Relaxed structures: Ti3TlC

In Ti3TlC, every Tl atom was replaced by Al, In or Au. Each began in the structure of Ti3TlC, and the atoms and the lattice relaxed within its symmetry.

Ti3AuC (Pm-3m), held on the lattice of Ti3TlC, relaxed in PBEsol (GPAW):
{"group": "Pm-3m", "cell": {"a": 4.208}, "sites": [["Au", "1a", 0, 0, 0], ["C", "1b", 0.5, 0.5, 0.5], ["Ti", "3c", 0, 0.5, 0.5]]}
